Crystal record: K2AgSbO4 (I-4)

This crystal was derived from K2NaSbO4 (I-4) by replacing Na by Ag.

How was it computed?
Our DFT code relaxed the cell in r2SCAN, with our DFT code's soft PAW datasets, plane waves to 500 eV, Gaussian smearing of 0.02 eV. That geometry also served for the hybrid DSH (our DFT code). A copy was also relaxed with PBEsol (our DFT code).

Computing times, on virtual CPUs of a shared AMD EPYC server
Method | k-points | One run
r2SCAN (our DFT code) | 5×5×5 | 31 s on 1 CPU
r2SCAN (VASP) | 5×5×5 | not given
PBEsol (our DFT code) | 5×5×5 | 22 s on 1 CPU
r2SCAN+D3(BJ) (our DFT code) | 5×5×5 | 18 s on 1 CPU
DSH (our DFT code) | 3×3×3 | 54 s on 1 CPU
RPA@r2SCAN (VASP) | n/a | not given
One run is the wall time to compute the 8-atom cell from scratch, at fixed geometry with those k-points, plus any analysis of its bands, orbitals and charges, which differs between methods. One run of DSH (our DFT code) leaves out the run for its permittivity. The RPA's time for a cell covers about twenty starts of its program, on the primitive cell and several k-meshes, which count as one run.

Spin-orbit coupling is left out of the properties listed below, though the crystal holds Sb. DSH is the doubly screened hybrid on PBE, with full exact exchange at short range, a share 1/ε∞ at long range, and a range that follows from the valence electrons' density. By the cell's electronic permittivity in r2SCAN, 1/ε∞ is 30.2%.

What does the calculation predict?
Property | r2SCAN | DSH | PBEsol
Band gap (eV) | 1.23 | 4.30 | 0.64
Formation energy (eV/atom) | −1.357 | n/a | −1.229
Volume per atom (Å³) | 18.20 | n/a | 17.99
Harmonic-mean electron mass (m_e) | 0.416 | n/a | 0.380
Highest TO phonon at Γ (cm⁻¹) | 699 | n/a | 662

In r2SCAN the gap is nearly direct; the valence edge is mainly Ag d and O p. SOGGA11 in the program VASP has no result, as it relaxes the parent to another structure. The hybrid HSE06 in our DFT code has no result, as it relaxes the parent to another structure.

What is known of its stability?
At 0 K, r2SCAN finds it unstable, with imaginary vibration at the zone centre (down to 31i cm⁻¹). The RPA's numerical error is about 5 meV per atom in a crystal with a clear gap and 15 in one without, or at times three times that, so it doesn't resolve smaller differences. In RPA@r2SCAN (VASP), at the r2SCAN geometry, this crystal's formation energy from the elements is −1.386 eV/atom.

Where are the atoms?
The crystal is tetragonal (I-4). Its primitive cell in fractional coordinates:
a, b, c = 5.763, 5.763, 5.763 Å; α, β, γ = 113.23°, 113.23°, 102.18°
O 0.7077 0.2408 0.1537
O 0.4459 0.2923 0.533
O 0.0871 0.5541 0.8463
O 0.7592 0.9129 0.467
Ag 0.5 0.5 0
K 0 0 0
K 0.25 0.75 0.5
Sb 0.75 0.25 0.5